Computed properties of K2HgSnCl6 (P4/mmm)

K2HgSnCl6 was derived from K2PbSnCl6 (P4/mmm; itself made from CsPbI3 by substitution) by replacing Pb by Hg.

How was it computed?
We optimised the atoms and lattice with plane-wave PBE in GPAW, keeping the symmetry. For comparison we relaxed it with the machine-learned potential MACE-MPA-0.

Computing times, on virtual CPUs of a shared server
Method | k-points | One run
PBE (GPAW) | 6×6×3 | 4.2 min on 2 CPUs
r2SCAN (VASP) | 6×6×3 | not given
MACE-MPA-0 | n/a | under 1 s on 1 CPU
One run is the wall time to compute the 10-atom cell from scratch, at fixed geometry with those k-points, plus any analysis of its bands, orbitals and charges, which differs between methods.

A machine-learned potential finds that this structure, once disturbed, distorts and gains at least 51 meV per atom. The density of states is a broadened average over interpolated bands, and can be 20% or more from the value at the Fermi level itself.

Where are the atoms?
The crystal is tetragonal (P4/mmm). Its primitive cell in JSON:
{"lattice_angstrom": [[5.4686, 0.0, 0.0], [0.0, 5.4686, 0.0], [0.0, 0.0, 10.8161]], "species": ["Cl", "Cl", "Cl", "Cl", "Cl", "Cl", "K", "K", "Sn", "Hg"], "fractional": [[0.0, 0.5, 0.0], [0.5, 0.0, 0.0], [0.0, 0.0, 0.256], [0.0, 0.5, 0.5], [0.5, 0.0, 0.5], [0.0, 0.0, 0.744], [0.5, 0.5, 0.2821], [0.5, 0.5, 0.7179], [0.0, 0.0, 0.0], [0.0, 0.0, 0.5]]}

What does the calculation predict?
Property | Method and value
Formation energy (eV/atom) | PBE gives −1.286, MACE-MPA-0 gives −1.354
Volume per atom (Å³) | PBE gives 32.35, MACE-MPA-0 gives 32.24
Density of states at E_F (states/eV per atom) | PBE gives 0.07

It has no band gap in PBE, and the states at the Fermi level are mainly Hg s and Cl p.

What is known of its stability?
At 0 K, MACE-MPA-0 finds it unstable, with imaginary vibration at the zone centre (down to 49i cm⁻¹).